Relaxed structures: PdNiIn2

In PdNiIn2, every Ni atom was replaced by Li, Co, Cu or Pt. Each began in the structure of PdNiIn2, and the atoms and the lattice relaxed within its symmetry.

PdNiIn2 (Fm-3m), relaxed in HSE06 (our DFT code):
{"group": "Fm-3m", "cell": {"a": 6.401}, "sites": [["In", "8c", 0.25, 0.25, 0.25], ["Ni", "4a", 0, 0, 0], ["Pd", "4b", 0, 0, 0.5]]}

PdNiIn2 (Fm-3m), relaxed in HSE12s (our DFT code):
{"group": "Fm-3m", "cell": {"a": 6.39}, "sites": [["In", "8c", 0.25, 0.25, 0.25], ["Ni", "4a", 0, 0, 0], ["Pd", "4b", 0, 0, 0.5]]}

PdLiIn2 (Fm-3m), relaxed in HSE06 (our DFT code):
{"group": "Fm-3m", "cell": {"a": 6.548}, "sites": [["In", "8c", 0.25, 0.25, 0.25], ["Li", "4a", 0, 0, 0], ["Pd", "4b", 0, 0, 0.5]]}

PdLiIn2 (Fm-3m), relaxed in HSE12s (our DFT code):
{"group": "Fm-3m", "cell": {"a": 6.547}, "sites": [["In", "8c", 0.25, 0.25, 0.25], ["Li", "4a", 0, 0, 0], ["Pd", "4b", 0, 0, 0.5]]}

PdCoIn2 (Fm-3m), spin-polarized, relaxed in PBEsol (our DFT code):
{"group": "Fm-3m", "cell": {"a": 6.35}, "sites": [["Co", "4a", 0, 0, 0], ["In", "8c", 0.25, 0.25, 0.25], ["Pd", "4b", 0, 0, 0.5]]}

PdCoIn2 (Fm-3m), spin-polarized, relaxed in LDA (VASP):
{"group": "Fm-3m", "cell": {"a": 6.284}, "sites": [["Co", "4a", 0, 0, 0], ["In", "8c", 0.25, 0.25, 0.25], ["Pd", "4b", 0, 0, 0.5]]}

PdCoIn2 (Fm-3m), spin-polarized, relaxed in HSE06 (our DFT code):
{"group": "Fm-3m", "cell": {"a": 6.494}, "sites": [["Co", "4a", 0, 0, 0], ["In", "8c", 0.25, 0.25, 0.25], ["Pd", "4b", 0, 0, 0.5]]}

PdCoIn2 (Fm-3m), spin-polarized, relaxed in HSE12s (our DFT code):
{"group": "Fm-3m", "cell": {"a": 6.514}, "sites": [["Co", "4a", 0, 0, 0], ["In", "8c", 0.25, 0.25, 0.25], ["Pd", "4b", 0, 0, 0.5]]}

PdCuIn2 (Fm-3m), unstable to distortion according to a learned potential, relaxed in PBEsol (our DFT code):
{"group": "Fm-3m", "cell": {"a": 6.455}, "sites": [["Cu", "4a", 0, 0, 0], ["In", "8c", 0.25, 0.25, 0.25], ["Pd", "4b", 0, 0, 0.5]]}

PdCuIn2 (Fm-3m), unstable to distortion according to a learned potential, relaxed in LDA (VASP):
{"group": "Fm-3m", "cell": {"a": 6.393}, "sites": [["Cu", "4a", 0, 0, 0], ["In", "8c", 0.25, 0.25, 0.25], ["Pd", "4b", 0, 0, 0.5]]}

PdCuIn2 (Fm-3m), unstable to distortion according to a learned potential, relaxed in HSE06 (our DFT code):
{"group": "Fm-3m", "cell": {"a": 6.51}, "sites": [["Cu", "4a", 0, 0, 0], ["In", "8c", 0.25, 0.25, 0.25], ["Pd", "4b", 0, 0, 0.5]]}

PdCuIn2 (Fm-3m), unstable to distortion according to a learned potential, relaxed in HSE12s (our DFT code):
{"group": "Fm-3m", "cell": {"a": 6.511}, "sites": [["Cu", "4a", 0, 0, 0], ["In", "8c", 0.25, 0.25, 0.25], ["Pd", "4b", 0, 0, 0.5]]}

PdPtIn2 (Fm-3m), relaxed in PBEsol (our DFT code):
{"group": "Fm-3m", "cell": {"a": 6.513}, "sites": [["In", "8c", 0.25, 0.25, 0.25], ["Pd", "4b", 0, 0, 0.5], ["Pt", "4a", 0, 0, 0]]}

PdPtIn2 (Fm-3m), relaxed in BEEF-vdW (VASP):
{"group": "Fm-3m", "cell": {"a": 6.67}, "sites": [["In", "8c", 0.25, 0.25, 0.25], ["Pd", "4b", 0, 0, 0.5], ["Pt", "4a", 0, 0, 0]]}

PdPtIn2 (Fm-3m), relaxed in LDA (VASP):
{"group": "Fm-3m", "cell": {"a": 6.464}, "sites": [["In", "8c", 0.25, 0.25, 0.25], ["Pd", "4b", 0, 0, 0.5], ["Pt", "4a", 0, 0, 0]]}

PdPtIn2 (Fm-3m), relaxed in HSE06 (our DFT code):
{"group": "Fm-3m", "cell": {"a": 6.548}, "sites": [["In", "8c", 0.25, 0.25, 0.25], ["Pd", "4b", 0, 0, 0.5], ["Pt", "4a", 0, 0, 0]]}

PdPtIn2 (Fm-3m), relaxed in HSE12s (our DFT code):
{"group": "Fm-3m", "cell": {"a": 6.538}, "sites": [["In", "8c", 0.25, 0.25, 0.25], ["Pd", "4b", 0, 0, 0.5], ["Pt", "4a", 0, 0, 0]]}

PdPtIn2 (Fm-3m), held on the lattice of PdNiIn2, relaxed in r2SCAN (our DFT code):
{"group": "Fm-3m", "cell": {"a": 6.399}, "sites": [["In", "8c", 0.25, 0.25, 0.25], ["Pd", "4b", 0, 0, 0.5], ["Pt", "4a", 0, 0, 0]]}

PdPtIn2 (Fm-3m), held on the lattice of PdNiIn2, relaxed in PBEsol (our DFT code):
{"group": "Fm-3m", "cell": {"a": 6.365}, "sites": [["In", "8c", 0.25, 0.25, 0.25], ["Pd", "4b", 0, 0, 0.5], ["Pt", "4a", 0, 0, 0]]}

PdPtIn2 (Fm-3m), held on the lattice of PdNiIn2, relaxed in LDA (VASP):
{"group": "Fm-3m", "cell": {"a": 6.306}, "sites": [["In", "8c", 0.25, 0.25, 0.25], ["Pd", "4b", 0, 0, 0.5], ["Pt", "4a", 0, 0, 0]]}

PdPtIn2 (Fm-3m), held on the lattice of PdNiIn2, relaxed in HSE06 (our DFT code):
{"group": "Fm-3m", "cell": {"a": 6.401}, "sites": [["In", "8c", 0.25, 0.25, 0.25], ["Pd", "4b", 0, 0, 0.5], ["Pt", "4a", 0, 0, 0]]}

PdPtIn2 (Fm-3m), held on the lattice of PdNiIn2, relaxed in HSE12s (our DFT code):
{"group": "Fm-3m", "cell": {"a": 6.39}, "sites": [["In", "8c", 0.25, 0.25, 0.25], ["Pd", "4b", 0, 0, 0.5], ["Pt", "4a", 0, 0, 0]]}
